Relaxed structures: Mg3V2O8

In Mg3V2O8, one Mg atom in 6 (site 2 of 2) was replaced by Ag or In. All runs used one cell of 26 atoms, in which the atoms and the lattice relaxed.

Mg3V2O8 (Cmce), relaxed in r2SCAN+D3(BJ):
{"group": "Cmce", "cell": {"a": 6.003, "b": 11.395, "c": 8.258}, "sites": [["Mg", "4a", 0, 0, 0], ["Mg", "8e", 0.25, 0.1356, 0.75], ["O", "8f", 0, 0.0028, 0.754], ["O", "8f", 0, 0.2481, 0.2723], ["O", "16g", 0.2297, 0.1181, 0.499], ["V", "8f", 0, 0.1204, 0.3801]]}

Ag substituting for Mg (site 2 of 2) in Mg3V2O8 (Cmce), 1 in 6, spin-polarized, relaxed in r2SCAN:
26
Lattice="-6.049 0 0.0435 -3.0245 5.7695 0.0217 0.0596 0 -8.4486" pbc="T T T"
O -1.623 1.326 -8.411
O -4.619 4.382 -8.395
O -7.374 4.462 -8.391
V -5.998 4.407 -7.418
O -6.074 2.957 -6.5
O 0.002 0.009 -6.393
O -2.937 0.009 -6.258
Ag -4.492 1.566 -6.304
Mg -1.468 1.55 -6.326
O -2.91 2.957 -6.107
V -2.986 4.407 -5.189
Mg -2.962 0.022 -4.18
O -1.312 1.326 -4.24
O -4.365 4.382 -4.213
O -7.659 4.462 -4.173
O -4.612 1.333 -3.914
V -6.054 1.38 -3.086
O -6.081 2.874 -2.242
Mg -4.522 4.155 -2.08
Mg -7.546 4.252 -2.058
O -5.977 5.704 -2.128
O -3.067 5.704 -2.031
O -2.963 2.874 -1.917
V -2.989 1.38 -1.073
O -4.431 1.333 -0.246
Mg -0.033 0.022 -0.023

Ag substituting for Mg (site 2 of 2) in Mg3V2O8 (Cmce), 1 in 6, spin-polarized, relaxed in PBEsol:
26
Lattice="-6.0502 0 0.0488 -3.0251 5.7626 0.0244 0.067 0 -8.4544" pbc="T T T"
O -1.611 1.327 -8.414
O -4.612 4.382 -8.398
O -7.368 4.454 -8.389
V -5.989 4.405 -7.418
O -6.058 2.95 -6.503
O 0.011 0.012 -6.398
O -2.936 0.012 -6.26
Ag -4.487 1.56 -6.304
Mg -1.462 1.552 -6.329
O -2.917 2.95 -6.105
V -2.986 4.405 -5.19
Mg -2.964 0.027 -4.182
O -1.314 1.327 -4.243
O -4.363 4.382 -4.21
O -7.657 4.454 -4.17
O -4.618 1.33 -3.918
V -6.058 1.373 -3.083
O -6.082 2.867 -2.239
Mg -4.521 4.146 -2.077
Mg -7.546 4.248 -2.053
O -5.976 5.696 -2.125
O -3.066 5.696 -2.029
O -2.96 2.867 -1.915
V -2.984 1.373 -1.071
O -4.424 1.33 -0.236
Mg -0.028 0.027 -0.02

Ag substituting for Mg (site 2 of 2) in Mg3V2O8 (Cmce), 1 in 6, spin-polarized, relaxed in r2SCAN+D3(BJ):
26
Lattice="-6.0224 0 0.0427 -3.0112 5.7495 0.0214 0.0586 0 -8.4098" pbc="T T T"
O -1.611 1.326 -8.371
O -7.349 4.441 -8.354
O -4.592 4.36 -8.358
V -5.972 4.391 -7.385
O -6.049 2.951 -6.456
O 0 0.012 -6.363
Mg -1.462 1.546 -6.297
Ag -4.473 1.563 -6.275
O -2.924 0.012 -6.23
O -2.896 2.951 -6.094
V -2.974 4.391 -5.166
Mg -2.949 0.02 -4.162
O -1.313 1.326 -4.222
O -7.619 4.441 -4.154
O -4.354 4.36 -4.193
O -4.585 1.334 -3.897
V -6.027 1.376 -3.071
O -6.055 2.862 -2.22
Mg -4.502 4.138 -2.07
O -5.951 5.68 -2.117
Mg -7.513 4.237 -2.049
O -3.054 5.68 -2.024
O -2.949 2.862 -1.92
V -2.977 1.376 -1.069
O -4.42 1.334 -0.243
Mg -0.033 0.02 -0.022

Ag substituting for Mg (site 2 of 2) in Mg3V2O8 (Cmce), 1 in 6, spin-polarized, relaxed in HSE06:
26
Lattice="-6.0561 0 0.0459 -3.0281 5.7569 0.023 0.063 0 -8.4649" pbc="T T T"
O -1.635 1.32 -8.435
O -4.642 4.378 -8.398
O -7.364 4.455 -8.394
V -6.004 4.397 -7.428
O -6.072 2.946 -6.531
O 0.011 0.008 -6.406
O -2.944 0.008 -6.268
Mg -1.467 1.548 -6.337
Ag -4.495 1.556 -6.314
O -2.918 2.946 -6.097
V -2.985 4.397 -5.201
Mg -2.959 0.023 -4.187
O -1.298 1.32 -4.239
O -4.348 4.378 -4.231
O -7.682 4.455 -4.188
O -4.634 1.324 -3.899
V -6.063 1.376 -3.086
O -6.089 2.868 -2.26
Mg -4.526 4.145 -2.082
Mg -7.554 4.247 -2.059
O -5.979 5.697 -2.134
O -3.074 5.697 -2.029
O -2.964 2.868 -1.904
V -2.99 1.376 -1.077
O -4.419 1.324 -0.264
Mg -0.038 0.023 -0.022

In substituting for Mg (site 2 of 2) in Mg3V2O8 (Cmce), 1 in 6, spin-polarized, relaxed in r2SCAN:
26
Lattice="-6.0981 0 -0.0004 -3.049 5.787 -0.0002 -0.0005 0 -8.3471" pbc="T T T"
V -6.111 4.421 -7.377
O -6.179 2.943 -6.445
O -0.029 0.053 -6.322
In -4.574 1.608 -6.261
Mg -1.525 1.555 -6.26
O -3.021 0.053 -6.199
O -2.969 2.943 -6.076
V -3.037 4.421 -5.144
O -1.351 1.336 -4.16
O -4.443 4.408 -4.159
Mg -6.06 5.734 -4.155
O -4.674 1.359 -4.098
O -7.745 4.463 -4.143
V -6.101 1.387 -3.137
O -6.114 2.863 -2.275
Mg -7.623 4.216 -2.087
Mg -4.574 4.186 -2.087
O -6.08 5.76 -2.126
O -3.067 5.76 -2.049
O -3.033 2.863 -1.899
V -3.047 1.387 -1.037
O -4.473 1.359 -0.076
O -1.698 1.336 -0.013
O -4.704 4.408 -0.015
O -7.5 4.463 -0.032
Mg -3.087 5.734 -0.02

In substituting for Mg (site 2 of 2) in Mg3V2O8 (Cmce), 1 in 6, spin-polarized, relaxed in PBEsol:
26
Lattice="-6.1076 0 0.0016 -3.0538 5.7954 0.0008 0.0023 0 -8.343" pbc="T T T"
O -4.712 4.402 -8.34
V -6.118 4.438 -7.37
O -6.195 2.961 -6.455
O -0.029 0.04 -6.313
In -4.579 1.623 -6.256
Mg -1.525 1.559 -6.257
O -3.022 0.04 -6.2
O -2.963 2.961 -6.057
V -3.04 4.438 -5.142
O -1.349 1.326 -4.171
O -4.446 4.402 -4.173
O -7.762 4.484 -4.153
O -4.673 1.363 -4.09
Mg -6.064 5.766 -4.146
V -6.106 1.38 -3.13
O -6.127 2.867 -2.277
Mg -7.634 4.219 -2.084
Mg -4.58 4.179 -2.085
O -6.087 5.751 -2.121
O -3.074 5.751 -2.048
O -3.033 2.867 -1.892
V -3.054 1.38 -1.039
O -4.487 1.363 -0.079
O -1.704 1.326 0
O -7.506 4.484 -0.015
Mg -3.096 5.766 -0.023

In substituting for Mg (site 2 of 2) in Mg3V2O8 (Cmce), 1 in 6, spin-polarized, relaxed in r2SCAN+D3(BJ):
26
Lattice="-6.0716 0 -0.0014 -3.0358 5.7656 -0.0007 -0.0019 0 -8.3152" pbc="T T T"
V -6.088 4.405 -7.35
O -6.157 2.938 -6.407
O -6.102 0.057 -6.298
O -3.008 0.057 -6.177
In -4.555 1.609 -6.237
Mg -1.519 1.551 -6.237
O -2.953 2.938 -6.068
V -3.022 4.405 -5.125
O -1.353 1.335 -4.145
O -4.647 1.357 -4.08
O -7.703 4.44 -4.127
O -4.429 4.385 -4.144
Mg -6.034 5.712 -4.141
V -6.075 1.382 -3.124
O -6.088 2.849 -2.255
Mg -7.59 4.2 -2.081
Mg -4.554 4.169 -2.08
O -6.053 5.733 -2.117
O -3.055 5.733 -2.042
O -3.021 2.849 -1.905
V -3.033 1.382 -1.036
O -4.461 1.357 -0.08
O -1.684 1.335 -0.014
O -7.477 4.44 -0.034
O -4.679 4.385 -0.016
Mg -3.075 5.712 -0.019
